Relaxed structures: HgSe

In HgSe, one Hg atom in 16 was replaced by Li, Tl or Bi. All runs used one cell of 32 atoms, in which the atoms and the lattice relaxed.

Li substituting for Hg in HgSe (F-43m), 1 in 16, relaxed in r2SCAN (VASP):
{"group": "I-43m", "cell": {"a": 12.306}, "sites": [["Hg", "6b", 0, 0, 0.5], ["Hg", "24g", 0.0047, 0.247, 0.753], ["Li", "2a", 0, 0, 0], ["Se", "8c", 0.1189, 0.1189, 0.8811], ["Se", "24g", 0.1255, 0.1255, 0.3745]]}

Li substituting for Hg in HgSe (F-43m), 1 in 16, relaxed in PBEsol (VASP):
{"group": "I-43m", "cell": {"a": 12.216}, "sites": [["Hg", "6b", 0, 0, 0.5], ["Hg", "24g", 0.0041, 0.2471, 0.7529], ["Li", "2a", 0, 0, 0], ["Se", "8c", 0.1191, 0.1191, 0.8809], ["Se", "24g", 0.1254, 0.3745, 0.6255]]}

Tl substituting for Hg in HgSe (F-43m), 1 in 16, relaxed in r2SCAN (VASP):
{"group": "I-43m", "cell": {"a": 12.436}, "sites": [["Hg", "6b", 0, 0, 0.5], ["Hg", "24g", 0.0018, 0.2519, 0.2519], ["Se", "8c", 0.1272, 0.1272, 0.8728], ["Se", "24g", 0.1247, 0.1247, 0.3749], ["Tl", "2a", 0, 0, 0]]}

Tl substituting for Hg in HgSe (F-43m), 1 in 16, relaxed in PBEsol (VASP):
{"group": "I-43m", "cell": {"a": 12.339}, "sites": [["Hg", "6b", 0, 0, 0.5], ["Hg", "24g", 0.0021, 0.2516, 0.2516], ["Se", "8c", 0.1275, 0.1275, 0.8725], ["Se", "24g", 0.1248, 0.3752, 0.6248], ["Tl", "2a", 0, 0, 0]]}

Bi substituting for Hg in HgSe (F-43m), 1 in 16, relaxed in r2SCAN (VASP):
{"group": "I-43m", "cell": {"a": 12.484}, "sites": [["Bi", "2a", 0, 0, 0], ["Hg", "6b", 0, 0, 0.5], ["Hg", "24g", 0.0044, 0.2537, 0.2537], ["Se", "8c", 0.1317, 0.1317, 0.8683], ["Se", "24g", 0.1244, 0.3755, 0.6245]]}

Bi substituting for Hg in HgSe (F-43m), 1 in 16, relaxed in PBEsol (VASP):
{"group": "I-43m", "cell": {"a": 12.384}, "sites": [["Bi", "2a", 0, 0, 0], ["Hg", "6b", 0, 0, 0.5], ["Hg", "24g", 0.0045, 0.2532, 0.2532], ["Se", "8c", 0.1322, 0.1322, 0.8678], ["Se", "24g", 0.1241, 0.3754, 0.6246]]}
